Hf3TeS2H3Br3 (Cm)

Hf3TeS2H3Br3 was derived from HfSHBr (R3m) by replacing 33.3% of the S by Te in an ordered pattern.

r2SCAN+D3(BJ): meta-GGA DFT (our DFT code), gave the structure
HSE06+D3: hybrid DFT (VASP), relaxed for itself
rVV10: plane-wave DFT (our DFT code), relaxed for itself

Computing times, on virtual CPUs of a shared AMD EPYC server
Method | k-points | One run
r2SCAN+D3(BJ) (our DFT code) | 5×5×4 | 2 min on 1 CPU
r2SCAN+D3(BJ) (GPAW) | 5×5×4 | not given
rVV10 (our DFT code) | 5×5×4 | 87 s on 1 CPU
r2SCAN+rVV10 (our DFT code) | 5×5×4 | 70 s on 1 CPU
MN12-L (VASP) | 5×5×4 | not given
HSE06+D3 (VASP) | 3×3×3 | not given
r2SCANh (our DFT code) | 3×3×2 | 93 s on 1 CPU
RPA@r2SCAN (VASP) | n/a | not given
One run is the wall time to compute the 12-atom cell from scratch, at fixed geometry with those k-points, plus any analysis of its bands, orbitals and charges, which differs between methods. Semilocal runs correct the energies, forces and stresses of HSE06+D3 (VASP) for a coarse k-mesh, and a single run's time leaves them out. The RPA's time for a cell covers about twenty starts of its program, on the primitive cell and several k-meshes, which count as one run.

Spin-orbit coupling is left out of the properties listed below, though the crystal holds Te. The formation energy's elemental references include the Br2 molecule and the S8 molecule. HSE06+D3 (VASP): In tests on layered crystals, this functional mostly had a layer's own lattice within 1%, but put the layers 2 to 3% too far apart. The HSE06+D3 k-mesh is coarse, which can put its gap about 0.05 eV off.

The crystal is monoclinic (Cm). Its primitive cell in fractional coordinates:
a, b, c = 6.158, 6.159, 7.27 Å; α, β, γ = 105.86°, 97.85°, 60°
H 0.6704 0.0036 0.0223
H 0 0.345 0.0239
H 0.3296 0.6741 0.0223
Te 0 0.5793 0.728
S 0.3333 0.9315 0.7871
S 0.6667 0.2648 0.7871
Br 0.6643 0.4257 0.2858
Br 0 0.7588 0.2775
Br 0.3357 0.09 0.2858
Hf 0 0.0105 0.007
Hf 0.3415 0.3276 0.0069
Hf 0.6585 0.6691 0.0069

At 0 K, r2SCAN+D3(BJ) finds no imaginary vibration at the zone centre. The RPA's numerical error is about 5 meV per atom in a crystal with a clear gap and 15 in one without, or at times three times that, so it doesn't resolve smaller differences. Between two structures, the frozen 4f shell of Hf can add up to 5 meV per atom for each 1% by which their volumes differ. In RPA@r2SCAN (VASP), at the r2SCAN+D3(BJ) geometry, this crystal's formation energy from the elements is −1.247 eV/atom, and its energy of mixing from HfSHBr and HfTeHBr in the R3m structure is 6.9 meV/atom.

Property | r2SCAN+D3(BJ) | HSE06+D3 | rVV10
Band gap (eV) | 2.19 | 2.69 | 1.81
Formation energy (eV/atom) | −1.349 | n/a | −1.199
Volume per atom (Å³) | 19.14 | 19.15 | 19.61
Bulk modulus (GPa) | n/a | n/a | 40
Harmonic-mean hole mass (m_e) | 0.79 | n/a | 0.80
Shear modulus (GPa) | n/a | n/a | 22

In r2SCAN+D3(BJ) the gap is indirect; the valence edge is mainly Te p and S p; the conduction edge is mainly Hf d.